Monoclinic KSbCl4 from first principles

KSbCl4 was modelled from KSbI4 (C2/m) by replacing I by Cl.

How was it computed?
VASP relaxed the cell in r2SCAN+D3(BJ), with PBE PAW potentials (Cl, K_sv, Sb), a 450 eV cutoff, Gaussian smearing of 0.02 eV. A copy was also relaxed with the hybrid HSE06+D3(BJ) (VASP) and rev-vdW-DF2 (VASP).

Computing times, on virtual CPUs of a shared Intel Xeon server
Method | k-points | One run
r2SCAN+D3(BJ) (VASP) | 7×7×3 | not given
r2SCAN+D3(BJ) (GPAW) | 7×7×3 | 3.8 min on 6 CPUs
rev-vdW-DF2 (VASP) | 7×7×3 | not given
HSE06+D3(BJ) (VASP) | 4×4×2 | not given
One run is the wall time to compute the 6-atom cell from scratch, at fixed geometry with those k-points, plus any analysis of its bands, orbitals and charges, which differs between methods. Semilocal runs correct the energies, forces and stresses of HSE06+D3(BJ) (VASP) for a coarse k-mesh, and a single run's time leaves them out.

A machine-learned potential finds that this structure, once disturbed, distorts and gains at least 28 meV per atom. Spin-orbit coupling is left out of the properties listed below, though the crystal holds Sb. HSE06+D3(BJ) (VASP): In tests on layered crystals, this functional made a layer's own lattice about 1% too small, and put the layers about 3% too close. The HSE06+D3(BJ) k-mesh is coarse, which can put its gap about 0.05 eV off.

Where are the atoms?
Monoclinic, C2/m (No. 12), with a = 11.193 Å, b = 4.135 Å, c = 7.941 Å, β = 106.4°
K 2a (0, 0, 0)
Sb 2d (0, 1/2, 1/2)
Cl 4i (0.1278, 0, 0.412), 4i (0.3634, 0, 0.174)

K has 6 Cl at 3.12 to 3.18 Å; Sb has 6 Cl at 2.61 to 2.71 Å.

What is known of its stability?
At 0 K, rev-vdW-DF2 finds it unstable, with imaginary vibration at the zone centre (down to 85i cm⁻¹), though local-orbital PBEsol+D3 in the program SIESTA finds no imaginary vibration at the zone centre.

What does the calculation predict?
Property | r2SCAN+D3(BJ) | HSE06+D3(BJ) | rev-vdW-DF2
Band gap (eV) | 2.02 | 2.54 | 1.82
Formation energy (eV/atom) | −1.422 | −1.333 | −1.361
Volume per atom (Å³) | 29.38 | 28.71 | 29.67
Bulk modulus (GPa) | 17 | n/a | 16
Harmonic-mean hole mass (m_e) | 1.46 | 1.32 | 1.42
Shear modulus (GPa) | 9 | n/a | 8

In r2SCAN+D3(BJ) the gap is indirect; the valence edge is mainly Cl p and Sb s; the conduction edge is mainly Sb p.